KAlPCl (P3m1)

This crystal was modelled from AgAlPCl (P3m1; itself made from MnSe by substitution) by replacing Ag by K.

How was it computed?
VASP relaxed the cell in rev-vdW-DF2, with PBE PAW potentials (Al, P, Cl, K_sv), a 500 eV cutoff, Gaussian smearing of 0.1 eV. A copy was also relaxed with LDA (GPAW).

Computing times, on virtual CPUs of a shared server
Method | k-points | One run
rev-vdW-DF2 (VASP) | 11×11×6 | not given
LDA (GPAW) | 11×11×6 | 1.9 min on 2 CPUs
One run is the wall time to compute the 4-atom cell from scratch, at fixed geometry with those k-points, plus any analysis of its bands, orbitals and charges, which differs between methods.

An atom moved by 1.0 Å as the cell relaxed, so its bonds may not be those that it was built with. A machine-learned potential finds that this structure, once disturbed, distorts and gains at least 500 meV per atom. The density of states is a broadened average over interpolated bands, and can be 20% or more from the value at the Fermi level itself. The formation energy's elemental references include orthorhombic P. The Fermi velocity is from interpolated bands, which at times puts it 10 to 20% too low.

Where are the atoms?
The crystal is trigonal (P3m1). Its primitive cell in fractional coordinates:
a, b, c = 4.375, 4.375, 8.082 Å; α, β, γ = 90°, 90°, 120°
Al 0 0 0.5329
P 0 0 0.8021
Cl 0.6667 0.3333 0.4033
K 0.6667 0.3333 0.0137

What does the calculation predict?
Property | rev-vdW-DF2 | LDA
Formation energy (eV/atom) | −0.169 | −0.151
Volume per atom (Å³) | 33.50 | 30.97
Density of states at E_F (states/eV per atom) | 1.01 | 0.91
Mean Fermi velocity (10⁵ m/s) | 1.6 | 1.8

It has no band gap in rev-vdW-DF2, and the states at the Fermi level are mainly P p.